Crystal record: Ba2LaCr3O8 (P4/mmm)

The starting structure is that of Ba2YFe3O8 (P4/mmm), with Fe replaced by Cr, and Y replaced by La.

Method
VASP relaxed the atoms and the lattice in PBE+U, with PBE PAW potentials (O, Cr_pv, Ba_sv_GW, La), a 520 eV cutoff, Gaussian smearing of 0.05 eV, U = 3.7 eV on Cr d and 4×4×4 k-points along the computed cell's own vectors. r2SCAN was run once at that geometry, with no U, from the same starting spins. Its potential for Cr has the 3p shell in the core. The spins are collinear and spin–orbit coupling is left out, so no moment has an orbital part. An atom's moment is the part within a sphere round it, so the atoms' moments needn't add up to the cell's. In a test, such moments on V to Ni lay typically 0.2 to 0.4 μB from measured ordered moments. In a test, a search of spin orders like the one below ended with antiparallel spins for three in four known antiferromagnets, and with parallel ones for seven in eight ferromagnets.

Computing times, on virtual CPUs of a shared Intel Xeon server
Method | k-points | Work | Runs | Total CPU time
PBE+U (VASP) | 4×4×4 | 1 cell of 28 atoms, relaxed | 9 | 7.9 h
r2SCAN (VASP) | 4×4×4 | 1 cell of 28 atoms, fixed geometry | 1 | 84 min
A total includes any relaxation, mostly from another method's geometry, and further runs for band edges, spin states, other properties or references, whose cells and meshes can differ.

In a metal, r2SCAN tends to overstate moments. The PBE+U formation energy is against the pure elements, each relaxed by the same method but with no U on Cr. It includes the fitted corrections of Wang et al. (2021) that the Materials Project uses: −0.687 eV for each O and −1.999 eV for each Cr. In a test on known compounds, such values lay typically 0.05 eV per atom from measured enthalpies, and over 0.18 in one case of ten. It doesn't show whether the crystal is stable against other compounds.

Structure
The crystal is tetragonal (P4/mmm). Its 28-atom cell in JSON:
{"lattice_angstrom": [[-4.0126, -4.0126, 0.0], [-4.0126, 4.0126, 0.0], [-4.0126, 0.0, -11.929]], "species": ["O", "O", "O", "O", "O", "O", "O", "O", "O", "O", "O", "O", "O", "O", "O", "O", "Cr", "Cr", "Cr", "Cr", "Cr", "Cr", "Ba", "Ba", "Ba", "Ba", "La", "La"], "fractional": [[0.9357, 0.4357, 0.6287], [0.9357, 0.9357, 0.6287], [0.75, 0.75, 0.0], [0.0883, 0.0883, 0.8234], [0.0643, 0.5643, 0.3713], [0.0643, 0.0643, 0.3713], [0.4117, 0.4117, 0.1766], [0.75, 0.25, 0.0], [0.4357, 0.9357, 0.6287], [0.4357, 0.4357, 0.6287], [0.25, 0.25, 0.0], [0.5883, 0.5883, 0.8234], [0.5643, 0.0643, 0.3713], [0.5643, 0.5643, 0.3713], [0.9117, 0.9117, 0.1766], [0.25, 0.75, 0.0], [0.1669, 0.1669, 0.6662], [0.0, 0.0, 0.0], [0.3331, 0.3331, 0.3338], [0.6669, 0.6669, 0.6662], [0.5, 0.5, 0.0], [0.8331, 0.8331, 0.3338], [0.5787, 0.0787, 0.8426], [0.9213, 0.4213, 0.1574], [0.0787, 0.5787, 0.8426], [0.4213, 0.9213, 0.1574], [0.75, 0.25, 0.5], [0.25, 0.75, 0.5]]}

Spin moments in μB, in the same order of atoms:
PBE+U: 0.00 0.00 0.00 0.04 0.00 0.00 −0.04 0.00 0.00 0.00 0.00 −0.04 0.00 0.00 0.04 0.00 2.85 −2.85 −2.85 −2.85 2.85 2.85 0.00 0.00 0.00 0.00 0.00 0.00
r2SCAN: 0.00 0.00 0.00 0.07 0.00 0.00 −0.07 0.00 0.00 0.00 0.00 −0.07 0.00 0.00 0.07 0.00 2.72 −2.70 −2.72 −2.72 2.70 2.72 0.00 0.00 0.00 0.00 0.00 0.00

Results
Net spin moment of the 28-atom cell: PBE+U gives 0.00 μB, r2SCAN gives 0.00 μB
Formation energy: PBE+U gives −2.789 eV/atom
Volume: PBE+U gives 13.72 Å³ per atom

In PBE+U the state given has antiparallel spins that cancel, and no gap or one of under 0.1 eV. Its spins started with sizes of 4 μB on Cr. The cell was doubled to hold this order. The crystal was first relaxed from a start with parallel spins, and two other patterns of signs were then tried at that geometry. The lower lay 19 meV per atom of Cr below the first state, so it was relaxed in its turn and is the one given. The first had parallel spins, with a net moment of 18.00 μB for this cell. An order that wasn't tried may lie lower. The relaxation kept the symmetry of the atoms and their starting spins. Any distortions of under 0.02 Å were then averaged out.